Crystal record: Mn2Pt2Ni3 (Cmmm)

Mn2Pt2Ni3 was built from Co2Pt2Ni3 (Cmmm) by replacing Co by Mn.

Method
r2SCAN: meta-GGA DFT (VASP), gave the structure
PBEsol: plane-wave DFT (VASP), relaxed for itself
MACE-MPA-0: machine-learned potential, relaxed for itself

Computing times, on virtual CPUs of a shared Intel Xeon server
Method | k-points | One run
r2SCAN (VASP) | 16×11×11 | not given
PBEsol (VASP) | 16×11×11 | not given
MACE-MPA-0 | n/a | under 1 s on 1 CPU
PBEsol+DMFT (w2dynamics) | 14×10×10 | 12 min on 16 CPUs
One run is the wall time to compute the 7-atom cell from scratch, at fixed geometry with those k-points, plus any analysis of its bands, orbitals and charges, which differs between methods. DMFT's k-points and times are for primitive cells, which can have fewer atoms, and one run covers its bands and all the iterations of its loop.

r2SCAN tends to overstate a metal's moments. The formation energy's elemental references include antiferromagnetic fcc Mn. The density of states is a broadened average over interpolated bands, and can be 20% or more from the value at the Fermi level itself. The spins were started parallel, and another order may lie lower.

Properties
Property | Method and value
Formation energy (eV/atom) | r2SCAN gives −0.149, PBEsol gives −0.009, MACE-MPA-0 gives −0.064
Spin moment per atom (μB) | r2SCAN gives 1.58, PBEsol gives 0.41
Volume per atom (Å³) | r2SCAN gives 13.54, PBEsol gives 11.93, MACE-MPA-0 gives 13.10
Density of states at E_F (states/eV per atom) | r2SCAN gives 0.70, PBEsol gives 1.49

It has no band gap in r2SCAN, and the states at the Fermi level are mainly Ni d. Dynamical mean-field theory (PBEsol+DMFT in w2dynamics; U = 6 eV and J = 0.76 eV on Mn d; U = 8.5 eV and J = 0.93 eV on Ni d) describes the paramagnet at 600 K. Such results depend on U and J. The paramagnet is a bad metal, in which d electrons of Mn scatter too strongly to form quasiparticles, so it has no mass enhancement. It has unscreened d moments of up to 3.8 μB.

Stability
At 0 K, MACE-MPA-0 finds it unstable, with imaginary vibration at the zone centre (down to 47i cm⁻¹).

Structure
The crystal is orthorhombic (Cmmm). Its primitive cell in POSCAR format:
Mn2Pt2Ni3
1.0
0 0 -2.6861
-3.8603 0 0
-1.9301 9.1392 0
Mn Ni Pt
2 3 2
Direct
0 0.7981 0.4039
0 0.2019 0.5961
0.5 0.5 0
0 0.9358 0.1284
0 0.0642 0.8716
0.5 0.6391 0.7218
0.5 0.3609 0.2782